Crystal record: CoRh3Ag2Cu2 (P1)

CoRh3Ag2Cu2 was modelled from Co2AgCu (Cm; itself made from Ag by substitution) by replacing 75% of the Co by Rh in an ordered pattern.

Method
We optimised the atoms and lattice with plane-wave PBEsol. For comparison we relaxed it with the machine-learned potential MACE-MPA-0.

Computing times, on virtual CPUs of a shared Intel Xeon (Granite Rapids) server
Method | k-points | One run
PBEsol | 9×9×8 | 2.7 min on 16 CPUs
MACE-MPA-0 | n/a | under 1 s on 1 CPU
One run is the wall time to compute the 8-atom cell from scratch, at fixed geometry with those k-points, plus any analysis of its bands, orbitals and charges, which differs between methods.

The density of states is a broadened average over interpolated bands, and can be 20% or more from the value at the Fermi level itself. Bulk CoRh3Ag2Cu2 was computed with parallel spins. At its relaxed geometry under PBEsol, one antiparallel start ends about 25 meV per magnetic atom higher, and no other order was tried.

Structure
The crystal is triclinic (P1). Its primitive cell in extended XYZ format, in Å:
8
Lattice="-4.3591 1.3466 -0.5583 -0.0052 5.3696 -0.0005 1.4669 -2.6858 -4.4332" pbc="T T T"
Rh 0.223 0.015 -3.844
Rh 0.166 2.671 -3.842
Rh -2.287 0.01 -3.285
Co -2.322 2.684 -3.307
Cu -0.601 4.013 -1.765
Cu -0.613 1.356 -1.751
Ag -3.068 4.027 -1.093
Ag -3.087 1.347 -1.081

Properties
Property | PBEsol | MACE-MPA-0
Formation energy (eV/atom) | 0.220 | 0.194
Spin moment per atom (μB) | 0.36 | n/a
Volume per atom (Å³) | 13.52 | 14.30
Bulk modulus (GPa) | n/a | 146
Density of states within 0.4 eV of E_F (states/eV per atom) | 1.05 | n/a

It has no band gap in PBEsol, and the states at the Fermi level are mainly Rh d and Co d.

Stability
At 0 K, MACE-MPA-0 finds no imaginary vibration in a supercell of 64 atoms. In PBEsol it is unstable against its elements.